Relaxed structures: HfZrN

Biaxial strain was applied to HfZrN in the (100) plane. Positive strain is tensile. Indices refer to the conventional cell of the ordered crystal (Cmmm). On the tetragonal axes of the simpler crystal in which Zr and Hf aren't told apart, (100) is of the type {110}. The atoms and the rest of the lattice relaxed, so that the only stress is the imposed one.

HfZrN (Cmmm), relaxed in PBEsol (VASP):
{"group": "Cmmm", "cell": {"a": 7.467, "b": 7.612, "c": 3.247}, "sites": [["Hf", "4h", 0.2041, 0, 0.5], ["N", "2a", 0, 0, 0], ["N", "2c", 0, 0.5, 0.5], ["Zr", "4i", 0, 0.2958, 0]]}

HfZrN (Cmmm), -0.8% biaxial strain in the (100) plane, relaxed in PBEsol (VASP):
{"group": "Cmmm", "cell": {"a": 7.501, "b": 7.551, "c": 3.221}, "sites": [["Hf", "4h", 0.2044, 0, 0.5], ["N", "2a", 0, 0, 0], ["N", "2c", 0, 0.5, 0.5], ["Zr", "4i", 0, 0.2958, 0]]}

HfZrN (Cmmm), -1.6% biaxial strain in the (100) plane, relaxed in PBEsol (VASP):
{"group": "Cmmm", "cell": {"a": 7.491, "b": 7.536, "c": 3.195}, "sites": [["Hf", "4j", 0, 0.2048, 0.5], ["N", "2a", 0, 0, 0], ["N", "2c", 0, 0.5, 0.5], ["Zr", "4g", 0.2041, 0.5, 0]]}

HfZrN (Cmmm), -2.4% biaxial strain in the (100) plane, relaxed in PBEsol (VASP):
{"group": "Cmmm", "cell": {"a": 7.43, "b": 7.572, "c": 3.169}, "sites": [["Hf", "4j", 0, 0.2052, 0.5], ["N", "2a", 0, 0, 0], ["N", "2c", 0, 0.5, 0.5], ["Zr", "4g", 0.2042, 0.5, 0]]}

HfZrN (Cmmm), -2.4% biaxial strain in the (100) plane, other dimensions held, relaxed in PBEsol (VASP):
{"group": "Cmmm", "cell": {"a": 7.43, "b": 7.467, "c": 3.169}, "sites": [["Hf", "4j", 0, 0.2052, 0.5], ["N", "2a", 0, 0, 0], ["N", "2c", 0, 0.5, 0.5], ["Zr", "4g", 0.2046, 0.5, 0]]}
